Relaxed structures: InGaSe2

The crystal structure of InGaSe2 was changed from Cm to P4/ncc or I4/mcm. The composition was held, and the atoms and the lattice relaxed within each structure's symmetry.

InGaSe2 (Cm), relaxed in rev-vdW-DF2 (VASP):
{"group": "Cm", "cell": {"a": 33.547, "b": 3.914, "c": 6.789, "beta": 101.66}, "sites": [["Ga", "2a", 0.0433, 0, 0.04], ["Ga", "2a", 0.2924, 0, 0.9587], ["Ga", "2a", 0.2924, 0.5, 0.4599], ["Ga", "2a", 0.4556, 0, 0.4525], ["In", "2a", 0.0358, 0.5, 0.5373], ["In", "2a", 0.2122, 0.5, 0.3802], ["In", "2a", 0.2123, 0, 0.8788], ["In", "2a", 0.4631, 0.5, 0.9648], ["Se", "2a", 0.0769, 0.5, 0.2359], ["Se", "2a", 0.0777, 0, 0.7513], ["Se", "2a", 0.1705, 0, 0.5045], ["Se", "2a", 0.171, 0.5, 0.0053], ["Se", "2a", 0.3266, 0.5, 0.1605], ["Se", "2a", 0.327, 0, 0.6607], ["Se", "2a", 0.4211, 0, 0.095], ["Se", "2a", 0.4219, 0.5, 0.5813]]}

InGaSe2 (P4/ncc), relaxed in rev-vdW-DF2 (VASP):
{"group": "P4/ncc", "origin": 2, "cell": {"a": 8.184, "c": 6.189}, "sites": [["Ga", "4b", 0.25, 0.75, 0], ["In", "4c", 0.25, 0.25, 0.1961], ["Se", "8f", 0.0864, 0.5864, 0.75]]}

InGaSe2 (I4/mcm), unstable to distortion according to a learned potential, relaxed in rev-vdW-DF2 (VASP):
{"group": "I4/mcm", "cell": {"a": 8.016, "c": 6.381}, "sites": [["Ga", "4b", 0, 0.5, 0.25], ["In", "4a", 0, 0, 0.25], ["Se", "8h", 0.1653, 0.3347, 0.5]]}
